Relaxed structures: ScRu6P4

In ScRu6P4, every Sc atom was replaced by Ti, Y or Zr. Each began in the structure of ScRu6P4, and the atoms and the lattice relaxed within its symmetry.

ScRu6P4 (P-6m2), relaxed in AM05 (VASP):
{"group": "P-6m2", "cell": {"a": 6.829, "c": 3.636}, "sites": [["P", "1c", "1/3", "2/3", 0], ["P", "3k", 0.3763, 0.1882, 0.5], ["Ru", "3j", 0.5354, 0.0708, 0], ["Ru", "3k", 0.1972, 0.3945, 0.5], ["Sc", "1a", 0, 0, 0]]}

ScRu6P4 (P-6m2), relaxed in MS-B86bl (VASP):
{"group": "P-6m2", "cell": {"a": 6.874, "c": 3.655}, "sites": [["P", "1c", "1/3", "2/3", 0], ["P", "3k", 0.3759, 0.188, 0.5], ["Ru", "3j", 0.5355, 0.071, 0], ["Ru", "3k", 0.1977, 0.3954, 0.5], ["Sc", "1a", 0, 0, 0]]}

ScRu6P4 (P-6m2), relaxed in LAK (VASP):
{"group": "P-6m2", "cell": {"a": 6.975, "c": 3.663}, "sites": [["P", "1c", "1/3", "2/3", 0], ["P", "3k", 0.3703, 0.1852, 0.5], ["Ru", "3j", 0.5363, 0.0726, 0], ["Ru", "3k", 0.1963, 0.3925, 0.5], ["Sc", "1a", 0, 0, 0]]}

TiRu6P4 (P-6m2), relaxed in PBEsol (our DFT code):
{"group": "P-6m2", "cell": {"a": 6.796, "c": 3.645}, "sites": [["P", "1c", "1/3", "2/3", 0], ["P", "3k", 0.3779, 0.1889, 0.5], ["Ru", "3j", 0.5339, 0.0677, 0], ["Ru", "3k", 0.1938, 0.3877, 0.5], ["Ti", "1a", 0, 0, 0]]}

TiRu6P4 (P-6m2), relaxed in AM05 (VASP):
{"group": "P-6m2", "cell": {"a": 6.78, "c": 3.639}, "sites": [["P", "1c", "1/3", "2/3", 0], ["P", "3k", 0.3787, 0.1893, 0.5], ["Ru", "3j", 0.5339, 0.0677, 0], ["Ru", "3k", 0.1942, 0.3883, 0.5], ["Ti", "1a", 0, 0, 0]]}

TiRu6P4 (P-6m2), relaxed in MS-B86bl (VASP):
{"group": "P-6m2", "cell": {"a": 6.826, "c": 3.649}, "sites": [["P", "1c", "1/3", "2/3", 0], ["P", "3k", 0.3786, 0.1893, 0.5], ["Ru", "3j", 0.534, 0.0679, 0], ["Ru", "3k", 0.1939, 0.3878, 0.5], ["Ti", "1a", 0, 0, 0]]}

TiRu6P4 (P-6m2), relaxed in LAK (VASP):
{"group": "P-6m2", "cell": {"a": 6.922, "c": 3.665}, "sites": [["P", "1c", "1/3", "2/3", 0], ["P", "3k", 0.3741, 0.187, 0.5], ["Ru", "3j", 0.5345, 0.0689, 0], ["Ru", "3k", 0.1924, 0.3848, 0.5], ["Ti", "1a", 0, 0, 0]]}

YRu6P4 (P-6m2), relaxed in AM05 (VASP):
{"group": "P-6m2", "cell": {"a": 6.846, "c": 3.69}, "sites": [["P", "1c", "1/3", "2/3", 0], ["P", "3k", 0.3813, 0.1907, 0.5], ["Ru", "3j", 0.5351, 0.0702, 0], ["Ru", "3k", 0.1997, 0.3994, 0.5], ["Y", "1a", 0, 0, 0]]}

YRu6P4 (P-6m2), relaxed in MS-B86bl (VASP):
{"group": "P-6m2", "cell": {"a": 6.889, "c": 3.714}, "sites": [["P", "1c", "1/3", "2/3", 0], ["P", "3k", 0.381, 0.1905, 0.5], ["Ru", "3j", 0.5352, 0.0703, 0], ["Ru", "3k", 0.2002, 0.4004, 0.5], ["Y", "1a", 0, 0, 0]]}

YRu6P4 (P-6m2), relaxed in LAK (VASP):
{"group": "P-6m2", "cell": {"a": 6.984, "c": 3.739}, "sites": [["P", "1c", "1/3", "2/3", 0], ["P", "3k", 0.3767, 0.1884, 0.5], ["Ru", "3j", 0.5356, 0.0711, 0], ["Ru", "3k", 0.1991, 0.3982, 0.5], ["Y", "1a", 0, 0, 0]]}

ZrRu6P4 (P-6m2), relaxed in AM05 (VASP):
{"group": "P-6m2", "cell": {"a": 6.782, "c": 3.69}, "sites": [["P", "1c", "1/3", "2/3", 0], ["P", "3k", 0.3817, 0.1908, 0.5], ["Ru", "3j", 0.5335, 0.067, 0], ["Ru", "3k", 0.1963, 0.3926, 0.5], ["Zr", "1a", 0, 0, 0]]}

ZrRu6P4 (P-6m2), relaxed in MS-B86bl (VASP):
{"group": "P-6m2", "cell": {"a": 6.826, "c": 3.705}, "sites": [["P", "1c", "1/3", "2/3", 0], ["P", "3k", 0.3813, 0.1906, 0.5], ["Ru", "3j", 0.5335, 0.067, 0], ["Ru", "3k", 0.1963, 0.3926, 0.5], ["Zr", "1a", 0, 0, 0]]}

ZrRu6P4 (P-6m2), relaxed in LAK (VASP):
{"group": "P-6m2", "cell": {"a": 6.92, "c": 3.729}, "sites": [["P", "1c", "1/3", "2/3", 0], ["P", "3k", 0.377, 0.1885, 0.5], ["Ru", "3j", 0.5339, 0.0678, 0], ["Ru", "3k", 0.1951, 0.3902, 0.5], ["Zr", "1a", 0, 0, 0]]}
